Relaxed structures: GaSe

In GaSe, one Ga atom in 16 was replaced by Zn or Ge. All runs used one cell of 32 atoms, in which the atoms and the lattice relaxed.

Zn substituting for Ga in GaSe (P63/mmc), 1 in 16, spin-polarized, relaxed in PBE+D3(BJ) (GPAW):
{"group": "P3m1", "cell": {"a": 7.592, "c": 15.686}, "sites": [["Ga", "1a", 0, 0, 0.3223], ["Ga", "1c", "2/3", "1/3", 0.6723], ["Ga", "1c", "2/3", "1/3", 0.8288], ["Ga", "3d", 0.0026, 0.5013, 0.3277], ["Ga", "3d", 0.0052, 0.5026, 0.1709], ["Ga", "3d", 0.1668, 0.3335, 0.8291], ["Ga", "3d", 0.1668, 0.3335, 0.6726], ["Se", "1a", 0, 0, 0.598], ["Se", "1a", 0, 0, 0.9036], ["Se", "1c", "2/3", "1/3", 0.1008], ["Se", "1c", "2/3", "1/3", 0.4006], ["Se", "3d", 0.0002, 0.5001, 0.5976], ["Se", "3d", 0.1658, 0.3316, 0.402], ["Se", "3d", 0.1671, 0.3343, 0.0988], ["Se", "3d", 0.5001, 0.0002, 0.9037], ["Zn", "1a", 0, 0, 0.1669]]}

Ge substituting for Ga in GaSe (P63/mmc), 1 in 16, relaxed in PBE+D3(BJ) (GPAW):
{"group": "P3m1", "cell": {"a": 7.579, "c": 15.945}, "sites": [["Ga", "1a", 0, 0, 0.3286], ["Ga", "1c", "2/3", "1/3", 0.6729], ["Ga", "1c", "2/3", "1/3", 0.8267], ["Ga", "3d", 0.0005, 0.5003, 0.3282], ["Ga", "3d", 0.1667, 0.3334, 0.6732], ["Ga", "3d", 0.1668, 0.3335, 0.8272], ["Ga", "3d", 0.5008, 0.0016, 0.1743], ["Ge", "1a", 0, 0, 0.1656], ["Se", "1a", 0, 0, 0.5992], ["Se", "1a", 0, 0, 0.9013], ["Se", "1c", "2/3", "1/3", 0.0989], ["Se", "1c", "2/3", "1/3", 0.4015], ["Se", "3d", 0.0001, 0.5, 0.599], ["Se", "3d", 0.1677, 0.3355, 0.4025], ["Se", "3d", 0.1732, 0.3464, 0.0962], ["Se", "3d", 0.5003, 0.0006, 0.9012]]}
